Orthorhombic CrNO4 from first principles

This crystal was derived from CrPO4 (Cmcm) by replacing P by N.

The geometry is from r2SCAN (VASP, 520 eV cutoff) under symmetry constraints. Single-point runs followed with LDA (Quantum ESPRESSO). Values from PBEsol (VASP) and the machine-learned potential SevenNet-0 follow a separate relaxation.

Computing times, on virtual CPUs of a shared Intel Xeon server
Method | k-points | One run
r2SCAN (VASP) | 7×7×5 | not given
PBEsol (VASP) | 7×7×5 | not given
LDA (Quantum ESPRESSO) | 7×7×5 | 2.6 min on 8 CPUs
HSEsol (VASP) | 4×4×3 | not given
SevenNet-0 | n/a | under 1 s on 1 CPU
One run is the wall time to compute the 12-atom cell from scratch, at fixed geometry with those k-points, plus any analysis of its bands, orbitals and charges, which differs between methods.

An atom moved by 0.9 Å as the cell relaxed, so its bonds may not be those that it was built with. The cell's proportions changed by 49% as it relaxed. A machine-learned potential finds that this structure, once disturbed, distorts and gains at least 16 meV per atom. r2SCAN tends to overstate a metal's moments. r2SCAN often misses the gap of magnetic compounds like this one. The density of states is a broadened average over interpolated bands, and can be 20% or more from the value at the Fermi level itself. Bulk CrNO4 was computed with parallel spins. At its relaxed geometry under PBEsol, one antiparallel start ends about 100 meV per magnetic atom higher, and no other order was tried. That test may not hold for r2SCAN, which finds much larger moments.

Property | r2SCAN | PBEsol | SevenNet-0 | LDA
Formation energy (eV/atom) | −0.863 | −0.957 | n/a | n/a
Spin moment per atom (μB) | 0.17 | 0.17 | n/a | 0.17
Volume per atom (Å³) | 13.62 | 14.43 | 12.10 | n/a
Bulk modulus (GPa) | n/a | n/a | 49 | n/a
Density of states within 0.4 eV of E_F (states/eV per atom) | 0.30 | 0.32 | n/a | 0.36

It has no band gap in r2SCAN, and the states at the Fermi level are mainly Cr d and O p.

At 0 K, SevenNet-0 finds no imaginary vibration in a supercell of 48 atoms.

Orthorhombic, Cmcm (No. 63), with a = 6.243 Å, b = 9.753 Å, c = 5.367 Å
O 8g (0.193, 0.013, 1/4), 8f (0, 0.207, 0.547)
N 4c (0, 0.730, 1/4)
Cr 4a (0, 0, 0)